Computed properties of SrCoZnP (P4/nmm)

The starting structure is a calculated one from the Alexandria database (agm005216296).

How was it computed?
We optimised the atoms and lattice with plane-wave PBEsol in our DFT code, keeping the symmetry. We then ran the hybrid HSE06 (our DFT code) on the result. For comparison we relaxed it with the machine-learned potential PET-OMat-S.

Computing times, on virtual CPUs of a shared AMD EPYC server
Method | k-points | One run
PBEsol (our DFT code) | 10×10×4 | 70 s on 1 CPU
r2SCAN (VASP) | 10×10×4 | not given
rMS-RPBEl (VASP) | 10×10×4 | not given
HSE06 (our DFT code) | 10×10×4 | 46 s on 16 CPUs
HISS (our DFT code) | 10×10×4 | 57 s on 16 CPUs
PET-OMat-S | n/a | under 1 s on 1 CPU
PBEsol+DMFT (w2dynamics) | 10×10×4 | not given
One run is the wall time to compute the 8-atom cell from scratch, at fixed geometry with those k-points, plus any analysis of its bands, orbitals and charges, which differs between methods. DMFT's k-points and times are for primitive cells, which can have fewer atoms, and one run covers its bands and all the iterations of its loop.

PBEsol: This metal's shear constants change too much with the k-mesh or smearing to give. The formation energy's elemental references include orthorhombic P. HSE06 tends to make a metal's bands too wide and its moments too large, so a GGA is often nearer to measurement. The spins were started parallel, and another order may lie lower.

Where are the atoms?
The crystal is tetragonal (P4/nmm). Its primitive cell in JSON:
{"lattice_angstrom": [[3.7066, 0.0, 0.0], [0.0, 3.7066, 0.0], [0.0, 0.0, 11.1791]], "species": ["P", "P", "Co", "Co", "Zn", "Zn", "Sr", "Sr"], "fractional": [[0.5, 0.0, 0.8938], [0.0, 0.5, 0.1062], [0.0, 0.0, 0.0], [0.5, 0.5, 0.0], [0.0, 0.0, 0.5], [0.5, 0.5, 0.5], [0.5, 0.0, 0.2447], [0.0, 0.5, 0.7553]]}

What does the calculation predict?
Formation energy (eV/atom): PBEsol gives −0.614, PET-OMat-S gives −0.589
Spin moment per atom (μB): PBEsol gives 0.07, HSE06 gives 0.13
Volume per atom (Å³): PBEsol gives 19.20, PET-OMat-S gives 20.35
Bulk modulus (GPa): PBEsol gives 53, PET-OMat-S gives 47

It has no band gap in PBEsol. It has none in HSE06 or HISS either. Dynamical mean-field theory (PBEsol+DMFT in w2dynamics; U = 7.3 eV and J = 0.88 eV on Co d; a static U of 2 eV on P p) describes the paramagnet at 600 K. Such results depend on U and J, and some true Mott insulators stay metals. The paramagnet is a Fermi liquid. It has a mass enhancement of 1.3 and no large unscreened d moment.

What is known of its stability?
At 0 K, PBEsol finds no imaginary vibration at the zone centre.